Relaxed structures: AcCoOsO6

One point defect at a time was put into AcCoOsO6: O vacancy; H interstitial. The perfect cell has 27 atoms. Its lattice was held, and the atoms relaxed.

AcCoOsO6 (P312), spin-polarized, relaxed in r2SCAN:
{"group": "P312", "cell": {"a": 5.084, "c": 5.322}, "sites": [["Ac", "1f", "2/3", "1/3", 0.5], ["Co", "1a", 0, 0, 0], ["O", "6l", 0.046, 0.3284, 0.1993], ["Os", "1c", "1/3", "2/3", 0]]}

AcCoOsO6 (P312), spin-polarized, relaxed in PBEsol:
{"group": "P312", "cell": {"a": 5.079, "c": 5.249}, "sites": [["Ac", "1f", "2/3", "1/3", 0.5], ["Co", "1a", 0, 0, 0], ["O", "6l", 0.0446, 0.3268, 0.2004], ["Os", "1c", "1/3", "2/3", 0]]}

A neutral O vacancy in AcCoOsO6 (P312), 27-atom cell, spin-polarized, relaxed in r2SCAN (doubtful):
26
Lattice="-2.5421 4.4031 5.3218 -2.5421 -4.4031 5.3218 5.0843 0 5.3218" pbc="T T T"
O -0.332 -1.288 4.168
O -0.831 1.291 4.302
Os -0.002 -2.894 5.295
Os -2.515 1.445 5.32
Co 0.129 0.027 5.379
Os 2.504 1.457 5.455
O -1.736 -2.976 6.234
O 3.436 0.005 6.305
O -1.854 3.039 6.293
O 0.724 -1.458 6.4
O -1.511 0.403 6.522
O 1.006 1.218 6.569
Ac -2.527 -1.36 8.048
Ac -0.094 2.944 7.992
Ac 2.598 -1.632 8.086
O -3.642 0.379 9.425
O 1.247 -3.394 9.451
O 2.033 2.869 9.507
O -0.66 -1.498 9.648
O -0.9 1.24 9.576
O 1.621 0.089 9.681
Co -0.027 -0.016 10.66
O 0.555 -1.461 11.737
O -1.659 0.134 11.668
O 0.957 1.249 11.679
Co -0.067 -0.007 15.879

A neutral O vacancy in AcCoOsO6 (P312), 27-atom cell, spin-polarized, relaxed in PBEsol (doubtful):
26
Lattice="-2.5396 4.3987 5.2494 -2.5396 -4.3987 5.2494 5.0791 0 5.2494" pbc="T T T"
O -0.309 -1.298 4.15
O -0.793 1.295 4.256
Os -0.003 -2.872 5.231
Os -2.486 1.419 5.248
Co 0.16 0.08 5.345
Os 2.426 1.41 5.346
O -1.688 -3.044 6.203
O 3.42 -0.034 6.177
O -1.838 2.993 6.24
O 0.711 -1.423 6.306
O -1.54 0.239 6.369
O 0.96 1.281 6.503
Ac -2.614 -1.384 7.91
Ac 2.627 -1.633 7.965
Ac -0.088 3.052 7.976
O -3.644 0.43 9.319
O 1.3 -3.371 9.355
O -0.914 1.245 9.432
O 2.034 2.878 9.356
O -0.663 -1.492 9.501
O 1.624 0.077 9.499
Co 2.482 4.372 10.423
Co -0.018 -0.039 10.477
O -1.615 0.213 11.511
O 0.952 1.25 11.502
O 0.511 -1.442 11.555

A neutral H interstitial in AcCoOsO6 (P312), 27-atom cell, spin-polarized, relaxed in r2SCAN:
28
Lattice="-2.5421 4.4031 5.3218 -2.5421 -4.4031 5.3218 5.0843 0 5.3218" pbc="T T T"
O 1.545 0.158 4.252
O -0.939 1.128 4.26
O -0.514 -1.505 4.42
Co 0.026 -0.005 5.384
Os -2.543 1.378 5.355
O 3.493 0.185 6.337
O 0.942 1.345 6.287
O -1.607 -3.192 6.454
O -1.531 0.137 6.465
O -2.002 2.903 6.462
O 0.688 -1.434 6.623
H 0.137 -1.341 7.427
Ac -2.748 -1.541 8.006
Ac 2.892 -1.469 8.032
Ac 0.015 2.85 7.998
O -0.623 -1.454 9.406
O 1.631 -3.198 9.53
O 1.571 0.139 9.549
O -3.503 0.161 9.639
O 1.977 2.893 9.575
O -0.922 1.315 9.695
Os 0.022 -2.949 10.522
Co 0.002 -0.045 10.589
Os -2.555 1.362 10.734
Co 2.527 4.35 10.662
O 0.578 -1.494 11.599
O -1.535 0.107 11.704
O 0.928 1.161 11.73

A neutral H interstitial in AcCoOsO6 (P312), 27-atom cell, spin-polarized, relaxed in PBEsol:
28
Lattice="-2.5396 4.3987 5.2494 -2.5396 -4.3987 5.2494 5.0791 0 5.2494" pbc="T T T"
O 1.532 0.133 4.197
O -0.936 1.115 4.196
O -0.476 -1.506 4.371
Co 0.025 -0.004 5.324
Os -2.543 1.382 5.259
O 0.923 1.372 6.2
O 3.47 0.182 6.25
O -1.639 -3.219 6.375
O -1.538 0.145 6.368
O -2.019 2.9 6.374
O 0.686 -1.415 6.573
H 0.145 -1.331 7.41
Ac -2.743 -1.51 7.9
Ac 2.899 -1.501 7.925
Ac -0.014 2.855 7.907
O -0.598 -1.451 9.239
O 1.636 -3.183 9.389
O 1.585 0.117 9.399
O 1.999 2.885 9.42
O -3.535 0.172 9.509
O -0.908 1.293 9.532
Os 0.002 -2.941 10.379
Co 0.003 -0.052 10.422
Co 2.506 4.353 10.512
Os -2.568 1.368 10.622
O 0.624 -1.479 11.44
O -1.505 0.13 11.541
O 0.941 1.132 11.552
